GaAl2B2Sb5 (Imm2)

GaAl2B2Sb5 was modelled from GaAl2B2As5 (Imm2; itself made from AlAs by substitution) by replacing As by Sb.

The geometry is from r2SCAN (our DFT code, 500 eV cutoff) under symmetry constraints. Single-point runs followed with the hybrid HSE06 (our DFT code).

Computing times, on virtual CPUs of a shared AMD EPYC server
Method | k-points | One run
r2SCAN (our DFT code) | 6×6×6 | 2.1 min on 1 CPU
SCAN (VASP) | 6×6×6 | not given
HSE06 (our DFT code) | 4×4×4 | 1.9 min on 2 CPUs
HSE12 (VASP) | 4×4×4 | not given
One run is the wall time to compute the 10-atom cell from scratch, at fixed geometry with those k-points, plus any analysis of its bands, orbitals and charges, which differs between methods.

Spin-orbit coupling is left out of the properties listed below, though the crystal holds Sb. For the thermal conductivity, force constants were fitted to randomly displaced supercells, with k-meshes of their own, for the phonons' Boltzmann equation with three-phonon, four-phonon and isotope scattering. The crystal is perfect, ordered and at its 0 K volume, and conduction and scattering by electrons are left out. With r2SCAN or PBEsol, half of about 90 measured crystals came within a fifth and nine in ten within a factor of 2, not counting the softest and most anharmonic, for which no value is given. Where a gap was too narrow for Born charges, long-range dipole forces are left out, which in tests changed a value by up to about 10%. A random alloy can conduct several times less than an ordered one, and tens of times less if its masses differ widely. A learned potential lacks long-range dipole forces, and is typically 10 to 25% from DFT.

Property | r2SCAN | HSE06
Band gap (eV) | 0.25 | 0.62
Formation energy (eV/atom) | 0.117 | n/a
Volume per atom (Å³) | 24.47 | n/a
Mean lattice thermal conductivity at 300 K (W/(m K)) | 22.3 | n/a

The r2SCAN gap is so narrow that the bands may be crossed or inverted. The machine-learned potential PET-OMAD-S disagrees on the mean lattice thermal conductivity at 300 K, giving 16.2 W/(m K). PBEsol in our DFT code disagrees on the mean lattice thermal conductivity at 300 K, giving 16.3 W/(m K).

At 0 K, r2SCAN finds no imaginary vibration at the zone centre. In r2SCAN it is unstable against its elements.

The crystal is orthorhombic (Imm2). Its primitive cell in JSON:
{"lattice_angstrom": [[0.0, -4.0794, 0.0], [-4.0721, 0.0, 0.0], [2.036, -2.0397, -14.7306]], "species": ["B", "B", "Al", "Al", "Ga", "Sb", "Sb", "Sb", "Sb", "Sb"], "fractional": [[0.791, 0.209, 0.418], [0.2079, 0.7921, 0.5843], [0.0008, 0.9992, 0.9984], [0.3897, 0.6103, 0.2205], [0.6108, 0.3892, 0.7785], [0.9451, 0.5549, 0.1098], [0.3335, 0.1665, 0.3331], [0.7495, 0.7505, 0.501], [0.1656, 0.3344, 0.6689], [0.5562, 0.9438, 0.8875]]}